Sr12Ag2TlIn (Cmmm)

Sr12Ag2TlIn was derived from Sr6AgIn (I4/mmm) by replacing 50% of the In by Mg in an ordered pattern, then replacing Mg by Tl.

We optimised the atoms and lattice with plane-wave r2SCAN in VASP, keeping the symmetry. We then ran the hybrid HSE06 (VASP) on the result. For comparison we relaxed it with PBEsol (VASP) and the machine-learned potential MACE-MPA-0.

Computing times, on virtual CPUs of a shared Intel Xeon server
Method | k-points | One run
r2SCAN (VASP) | 4×4×4 | not given
r2SCAN (GPAW) | 4×4×4 | 18 min on 8 CPUs
PBEsol (VASP) | 4×4×4 | not given
mBEEF (VASP) | 4×4×4 | not given
HSE06 (VASP) | 4×4×4 | not given
MACE-MPA-0 | n/a | under 1 s on 1 CPU
One run is the wall time to compute the 16-atom cell from scratch, at fixed geometry with those k-points, plus any analysis of its bands, orbitals and charges, which differs between methods. HSE06 (VASP) takes its exact exchange from every second k-point along each axis.

HSE06 tends to make a metal's bands too wide and its moments too large, so a GGA is often nearer to measurement. The density of states is a broadened average over interpolated bands, and can be 20% or more from the value at the Fermi level itself.

Orthorhombic, Cmmm (No. 65), with a = 8.121 Å, b = 21.141 Å, c = 8.125 Å
Sr 4i (0, 0.2518, 0), 4j (0, 0.2478, 1/2), 16r (0.250, 0.0903, 0.250)
Ag 2a (0, 0, 0), 2c (0, 1/2, 1/2)
Tl 2b (0, 1/2, 0)
In 2d (0, 0, 1/2)

Method | Formation energy (eV/atom) | Volume per atom (Å³) | Density of states within 0.4 eV of E_F (states/eV per atom)
r2SCAN | −0.199 | 43.59 | 0.90
HSE06 | n/a | n/a | 0.70
PBEsol | −0.169 | 41.08 | 0.96
MACE-MPA-0 | −0.178 | 43.61 | n/a

It has no band gap in r2SCAN. It has none in HSE06 either.

At 0 K, MACE-MPA-0 finds a vibration that is very soft or unstable.